Relaxed structures: CoPt4Ni3Si4

One point defect at a time was put into CoPt4Ni3Si4: Si vacancy (next to 2 Co, 4 Ni and 3 Pt); Pt vacancy (12-fold site); H interstitial. The perfect cell has 24 atoms. Its lattice was held, and the atoms relaxed.

A neutral Si vacancy (next to 2 Co, 4 Ni and 3 Pt) in CoPt4Ni3Si4 (Pm), 24-atom cell, relaxed in r2SCAN:
23
Lattice="-5.8679 3.6824 -0.0897 5.8679 3.6824 0.0897 -0.131 3.6824 -7.0204" pbc="T T T"
Ni -2.232 5.524 -6.702
Ni -2.375 9.206 -6.608
Si 1.36 9.206 -6.056
Co -0.441 3.559 -5.843
Co -0.441 7.488 -5.843
Pt -3.23 7.289 -4.85
Pt 2.638 7.441 -4.761
Si -1.218 5.524 -4.738
Si 4.38 5.524 -4.476
Ni 0.947 5.524 -4.064
Ni -5.095 5.524 -4.005
Pt -0.866 3.756 -3.109
Pt -0.866 7.292 -3.109
Si 1.44 3.695 -2.575
Si 1.44 7.352 -2.575
Pt 3.034 5.524 -2.31
Pt -2.92 5.524 -2.248
Pt 0.24 1.841 -1.013
Pt 0.207 5.524 -1.036
Si -1.512 3.71 -0.786
Si 4.356 3.655 -0.696
Ni -3.803 3.678 -0.428
Ni 2.065 3.687 -0.338

A neutral Si vacancy (next to 2 Co, 4 Ni and 3 Pt) in CoPt4Ni3Si4 (Pm), 24-atom cell, relaxed in PBEsol:
23
Lattice="-5.8137 3.6841 -0.0915 5.8137 3.6841 0.0915 -0.1321 3.6841 -7.0134" pbc="T T T"
Ni -2.221 5.526 -6.689
Ni -2.365 9.21 -6.605
Si 1.328 9.21 -6.053
Co -0.403 3.582 -5.834
Co -0.403 7.471 -5.834
Pt -3.199 7.302 -4.86
Pt 2.615 7.435 -4.768
Si -1.237 5.526 -4.711
Si 4.348 5.526 -4.483
Ni 0.937 5.526 -4.063
Ni -5.033 5.526 -3.992
Pt -0.872 3.746 -3.109
Pt -0.872 7.307 -3.109
Si 1.434 3.701 -2.576
Si 1.434 7.351 -2.576
Pt 3.016 5.526 -2.272
Pt -2.875 5.526 -2.245
Pt 0.19 5.526 -1.055
Pt 0.229 1.842 -1.032
Si -1.496 3.707 -0.776
Si 4.317 3.661 -0.684
Ni -3.788 3.684 -0.429
Ni 2.025 3.684 -0.338

A neutral Pt vacancy (12-fold site) in CoPt4Ni3Si4 (Pm), 24-atom cell, relaxed in r2SCAN:
23
Lattice="-5.8679 3.6824 -0.0897 5.8679 3.6824 0.0897 -0.131 3.6824 -7.0204" pbc="T T T"
Ni -2.281 5.523 -6.627
Ni -2.281 9.207 -6.627
Si 1.302 5.52 -6.069
Si 1.302 9.21 -6.069
Co -0.366 3.682 -5.911
Co -0.379 7.365 -5.83
Pt -3.14 7.365 -4.763
Pt 2.577 7.365 -4.732
Si -1.385 5.599 -4.552
Si 4.483 5.449 -4.462
Ni -5.074 5.467 -3.979
Ni 0.794 5.58 -3.889
Pt -0.857 3.682 -3.136
Si 1.433 3.682 -2.569
Si 1.345 7.365 -2.548
Pt -2.729 5.634 -2.402
Pt 3.139 5.413 -2.313
Pt 0.162 1.765 -1.108
Pt 0.162 5.6 -1.108
Si -1.502 3.682 -0.816
Si 4.334 3.682 -0.797
Ni -3.768 3.682 -0.461
Ni 2.047 3.682 -0.374

A neutral Pt vacancy (12-fold site) in CoPt4Ni3Si4 (Pm), 24-atom cell, relaxed in PBEsol:
23
Lattice="-5.8137 3.6841 -0.0915 5.8137 3.6841 0.0915 -0.1321 3.6841 -7.0134" pbc="T T T"
Ni -2.255 5.528 -6.62
Ni -2.255 9.209 -6.62
Si 1.279 5.519 -6.063
Si 1.279 9.218 -6.063
Co -0.357 3.684 -5.904
Co -0.36 7.368 -5.816
Pt -3.124 7.368 -4.765
Pt 2.557 7.368 -4.741
Si 4.44 5.439 -4.451
Si -1.374 5.614 -4.542
Ni -5.012 5.477 -3.967
Ni 0.802 5.575 -3.875
Pt -0.873 3.684 -3.149
Si 1.413 3.684 -2.56
Si 1.331 7.368 -2.55
Pt -2.707 5.63 -2.387
Pt 3.107 5.422 -2.296
Pt 0.161 1.773 -1.125
Pt 0.161 5.595 -1.125
Si -1.484 3.684 -0.814
Si 4.297 3.684 -0.8
Ni -3.747 3.684 -0.461
Ni 2.018 3.684 -0.369

A neutral H interstitial in CoPt4Ni3Si4 (Pm), 24-atom cell, relaxed in r2SCAN:
25
Lattice="-5.8679 3.6824 -0.0897 5.8679 3.6824 0.0897 -0.131 3.6824 -7.0204" pbc="T T T"
Ni -2.282 5.506 -6.572
Ni -2.296 9.181 -6.578
Si 1.36 9.305 -6.073
Si 1.315 5.499 -5.999
Co -0.357 3.652 -5.813
Co -0.5 7.305 -5.77
H 0.735 7.956 -5.043
Pt -3.263 7.335 -4.75
Pt 2.744 7.31 -4.64
Si -1.414 5.49 -4.505
Si 4.399 5.501 -4.411
Ni -5.104 5.475 -4.043
Ni 0.795 5.513 -3.883
Pt -0.832 3.651 -2.991
Pt -0.888 7.345 -2.978
Si 1.446 3.657 -2.48
Si 1.418 7.345 -2.499
Pt -2.904 5.496 -2.337
Pt 2.968 5.509 -2.205
Pt 0.189 1.827 -0.967
Pt 0.181 5.495 -0.969
Si -1.536 3.666 -0.745
Si 4.339 3.66 -0.613
Ni -3.775 3.707 -0.423
Ni 2.077 3.673 -0.265

A neutral H interstitial in CoPt4Ni3Si4 (Pm), 24-atom cell, relaxed in PBEsol:
25
Lattice="-5.8137 3.6841 -0.0915 5.8137 3.6841 0.0915 -0.1321 3.6841 -7.0134" pbc="T T T"
Ni -2.27 5.517 -6.567
Ni -2.283 9.191 -6.579
Si 1.307 9.297 -6.065
Si 1.277 5.501 -5.999
Co -0.356 3.661 -5.81
Co -0.465 7.332 -5.773
H 0.816 7.851 -4.942
Pt -3.229 7.344 -4.76
Pt 2.709 7.321 -4.649
Si -1.397 5.501 -4.515
Si 4.375 5.505 -4.427
Ni -5.032 5.48 -4.017
Ni 0.807 5.518 -3.862
Pt -0.844 3.655 -3.008
Pt -0.9 7.353 -2.996
Si 1.438 3.663 -2.482
Si 1.406 7.35 -2.485
Pt -2.867 5.5 -2.309
Pt 2.952 5.517 -2.181
Pt 0.175 1.831 -0.997
Pt 0.165 5.51 -1.004
Si -1.527 3.673 -0.747
Si 4.282 3.67 -0.618
Ni -3.766 3.707 -0.412
Ni 2.023 3.68 -0.261
